Relaxed structures: TaVPt2Al2

In TaVPt2Al2, every Pt atom was replaced by Ni or Pd. Each began in the structure of TaVPt2Al2, and the atoms and the lattice relaxed within its symmetry.

TaVPt2Al2 (P-4m2), relaxed in LDA (our DFT code):
{"group": "P-4m2", "cell": {"a": 4.163, "c": 5.88}, "sites": [["Al", "1b", 0.5, 0.5, 0], ["Al", "1d", 0, 0, 0.5], ["Pt", "2g", 0, 0.5, 0.2438], ["Ta", "1c", 0.5, 0.5, 0.5], ["V", "1a", 0, 0, 0]]}

TaVPt2Al2 (P-4m2), relaxed in vdW-DF3-opt2 (Quantum ESPRESSO):
{"group": "P-4m2", "cell": {"a": 4.209, "c": 5.945}, "sites": [["Al", "1b", 0.5, 0.5, 0], ["Al", "1d", 0, 0, 0.5], ["Pt", "2g", 0, 0.5, 0.2441], ["Ta", "1c", 0.5, 0.5, 0.5], ["V", "1a", 0, 0, 0]]}

TaVPt2Al2 (P-4m2), relaxed in SCAN (GPAW):
{"group": "P-4m2", "cell": {"a": 4.175, "c": 5.897}, "sites": [["Al", "1b", 0.5, 0.5, 0], ["Al", "1d", 0, 0, 0.5], ["Pt", "2g", 0, 0.5, 0.2448], ["Ta", "1c", 0.5, 0.5, 0.5], ["V", "1a", 0, 0, 0]]}

TaVPt2Al2 (P-4m2), relaxed in HSEsol+SOC (our DFT code):
{"group": "P-4m2", "cell": {"a": 4.169, "c": 5.886}, "sites": [["Al", "1b", 0.5, 0.5, 0], ["Al", "1d", 0, 0, 0.5], ["Pt", "2g", 0, 0.5, 0.2429], ["Ta", "1c", 0.5, 0.5, 0.5], ["V", "1a", 0, 0, 0]]}

TaVPt2Al2 (P-4m2), relaxed in vdW-DF-C09 (SIESTA):
{"group": "P-4m2", "cell": {"a": 4.208, "c": 5.939}, "sites": [["Al", "1b", 0.5, 0.5, 0], ["Al", "1d", 0, 0, 0.5], ["Pt", "2g", 0, 0.5, 0.244], ["Ta", "1c", 0.5, 0.5, 0.5], ["V", "1a", 0, 0, 0]]}

TaVNi2Al2 (P-4m2), relaxed in PBEsol (GPAW):
{"group": "P-4m2", "cell": {"a": 3.987, "c": 5.629}, "sites": [["Al", "1b", 0.5, 0.5, 0], ["Al", "1d", 0, 0, 0.5], ["Ni", "2g", 0, 0.5, 0.243], ["Ta", "1c", 0.5, 0.5, 0.5], ["V", "1a", 0, 0, 0]]}

TaVNi2Al2 (P-4m2), relaxed in LDA (our DFT code):
{"group": "P-4m2", "cell": {"a": 3.945, "c": 5.569}, "sites": [["Al", "1b", 0.5, 0.5, 0], ["Al", "1d", 0, 0, 0.5], ["Ni", "2g", 0, 0.5, 0.2424], ["Ta", "1c", 0.5, 0.5, 0.5], ["V", "1a", 0, 0, 0]]}

TaVNi2Al2 (P-4m2), relaxed in vdW-DF3-opt2 (Quantum ESPRESSO):
{"group": "P-4m2", "cell": {"a": 3.996, "c": 5.642}, "sites": [["Al", "1b", 0.5, 0.5, 0], ["Al", "1d", 0, 0, 0.5], ["Ni", "2g", 0, 0.5, 0.2426], ["Ta", "1c", 0.5, 0.5, 0.5], ["V", "1a", 0, 0, 0]]}

TaVNi2Al2 (P-4m2), relaxed in HSEsol+SOC (our DFT code):
{"group": "P-4m2", "cell": {"a": 3.955, "c": 5.58}, "sites": [["Al", "1b", 0.5, 0.5, 0], ["Al", "1d", 0, 0, 0.5], ["Ni", "2g", 0, 0.5, 0.2416], ["Ta", "1c", 0.5, 0.5, 0.5], ["V", "1a", 0, 0, 0]]}

TaVPd2Al2 (P-4m2), relaxed in PBEsol (GPAW):
{"group": "P-4m2", "cell": {"a": 4.182, "c": 5.902}, "sites": [["Al", "1b", 0.5, 0.5, 0], ["Al", "1d", 0, 0, 0.5], ["Pd", "2g", 0, 0.5, 0.2438], ["Ta", "1c", 0.5, 0.5, 0.5], ["V", "1a", 0, 0, 0]]}

TaVPd2Al2 (P-4m2), relaxed in LDA (our DFT code):
{"group": "P-4m2", "cell": {"a": 4.143, "c": 5.846}, "sites": [["Al", "1b", 0.5, 0.5, 0], ["Al", "1d", 0, 0, 0.5], ["Pd", "2g", 0, 0.5, 0.2432], ["Ta", "1c", 0.5, 0.5, 0.5], ["V", "1a", 0, 0, 0]]}

TaVPd2Al2 (P-4m2), relaxed in vdW-DF3-opt2 (Quantum ESPRESSO):
{"group": "P-4m2", "cell": {"a": 4.195, "c": 5.92}, "sites": [["Al", "1b", 0.5, 0.5, 0], ["Al", "1d", 0, 0, 0.5], ["Pd", "2g", 0, 0.5, 0.2434], ["Ta", "1c", 0.5, 0.5, 0.5], ["V", "1a", 0, 0, 0]]}

TaVPd2Al2 (P-4m2), relaxed in SCAN (GPAW):
{"group": "P-4m2", "cell": {"a": 4.172, "c": 5.891}, "sites": [["Al", "1b", 0.5, 0.5, 0], ["Al", "1d", 0, 0, 0.5], ["Pd", "2g", 0, 0.5, 0.2447], ["Ta", "1c", 0.5, 0.5, 0.5], ["V", "1a", 0, 0, 0]]}

TaVPd2Al2 (P-4m2), relaxed in HSEsol+SOC (our DFT code):
{"group": "P-4m2", "cell": {"a": 4.152, "c": 5.869}, "sites": [["Al", "1b", 0.5, 0.5, 0], ["Al", "1d", 0, 0, 0.5], ["Pd", "2g", 0, 0.5, 0.2423], ["Ta", "1c", 0.5, 0.5, 0.5], ["V", "1a", 0, 0, 0]]}

TaVPd2Al2 (P-4m2), relaxed in vdW-DF-C09 (SIESTA):
{"group": "P-4m2", "cell": {"a": 4.191, "c": 5.911}, "sites": [["Al", "1b", 0.5, 0.5, 0], ["Al", "1d", 0, 0, 0.5], ["Pd", "2g", 0, 0.5, 0.2432], ["Ta", "1c", 0.5, 0.5, 0.5], ["V", "1a", 0, 0, 0]]}
